Relaxed structures: CaCrF6

In CaCrF6, every Ca atom was replaced by Ni, Zn, Ba or Pb. Each began in the structure of CaCrF6, and the atoms and the lattice relaxed within its symmetry.

CaCrF6 (R-3), spin-polarized, relaxed in HSE06:
{"group": "R-3", "cell": {"a": 5.602, "c": 14.133}, "sites": [["Ca", "3a", 0, 0, 0], ["Cr", "3b", 0, 0, 0.5], ["F", "18f", 0.0397, 0.5912, 0.2411]]}

NiCrF6 (R-3), spin-polarized, not the ground state, relaxed in PBEsol (doubtful):
{"group": "R-3", "cell": {"a": 4.925, "c": 13.116}, "sites": [["Cr", "3b", 0, 0, 0.5], ["F", "18f", 0.0116, 0.3815, 0.2474], ["Ni", "3a", 0, 0, 0]]}

NiCrF6 (R-3), spin-polarized, not the ground state, relaxed in r2SCAN:
{"group": "R-3", "cell": {"a": 4.882, "c": 13.181}, "sites": [["Cr", "3b", 0, 0, 0.5], ["F", "18f", 0.0118, 0.3745, 0.2472], ["Ni", "3a", 0, 0, 0]]}

BaCrF6 (R-3), spin-polarized, relaxed in HSE06:
{"group": "R-3", "cell": {"a": 5.9, "c": 15.183}, "sites": [["Ba", "3a", 0, 0, 0], ["Cr", "3b", 0, 0, 0.5], ["F", "18f", 0.0264, 0.2631, 0.5694]]}

PbCrF6 (R-3), held on the lattice of CaCrF6, spin-polarized, relaxed in PBEsol (doubtful):
{"group": "R-3", "cell": {"a": 5.608, "c": 14.052}, "sites": [["Cr", "3b", 0, 0, 0.5], ["F", "18f", 0.0033, 0.2688, 0.5743], ["Pb", "3a", 0, 0, 0]]}
